Crystal record: Pt2CdGa (P4/mmm)

This crystal was modelled from Pt2AgGa (P4/mmm) by replacing Ag by Cd.

The geometry is from r2SCAN (our DFT code, 500 eV cutoff) under symmetry constraints. Values from the hybrid HSE06 (our DFT code) follow a separate relaxation.

Computing times, on virtual CPUs of a shared AMD EPYC server
Method | k-points | One run
r2SCAN (our DFT code) | 14×14×6 | 44 s on 1 CPU
TM (VASP) | 14×14×6 | not given
LAK (VASP) | 14×14×6 | not given
HSE06 (our DFT code) | 11×11×5 | 38 s on 4 CPUs
HISS+SOC (our DFT code) | 11×11×5 | 70 s on 16 CPUs
One run is the wall time to compute the 4-atom cell from scratch, at fixed geometry with those k-points, plus any analysis of its bands, orbitals and charges, which differs between methods.

The plasma energy is the unscreened one, from the bands' slopes on the Fermi surface, which was sampled on a fine grid of its own, and not on the k-mesh. It is not the plasmon's energy, which is shifted by transitions between bands. Among metals that have been measured, Drude fits to optical data mostly come within 10% of such values for simple and noble metals. They are up to about 40% lower for transition metals and their compounds, and lower still for strongly correlated ones. The mean over directions is a root mean square. Spin-orbit coupling can matter with Pt: in tests on metals with 5d elements, it lowered the plasma energy by 5% typically and 17% at most. The resistivity is only the part that phonons cause in a perfect, ordered crystal, by the Boltzmann equation with harmonic phonons and no thermal expansion. In tests, half of 74 compounds measured 1.1 to 2 times r2SCAN's value, or 1.2 to 2.1 times PBEsol's, in part from their defects. A quarter measured more, carbides often several times as much, and a few about a third less than was computed. Spin-orbit coupling is left out, and can matter with Pt: in tests with Ta, W, Re, Ir and Pt, leaving it out put the resistivity 4 to 36% low. The mean over directions is the inverse of the mean conductivity, and is near a polycrystal's value. HSE06 tends to make a metal's bands too wide and its moments too large, so a GGA is often nearer to measurement.

Formation energy (eV/atom): r2SCAN gives −0.537, HSE06 gives −0.650
Volume per atom (Å³): r2SCAN gives 15.85, HSE06 gives 15.87
Resistivity from phonons at 300 K (mean over directions), in μΩ cm: r2SCAN gives 6.77
Drude plasma energy (mean over directions), in eV: r2SCAN gives 6.65

It has no band gap in r2SCAN. It has none in HSE06 or HISS+SOC either.

At 0 K, r2SCAN finds no imaginary vibration in a supercell of 200 atoms.

Tetragonal, P4/mmm (No. 123), with a = 2.917 Å, c = 7.452 Å
Ga 1d (1/2, 1/2, 1/2)
Cd 1c (1/2, 1/2, 0)
Pt 2g (0, 0, 0.282)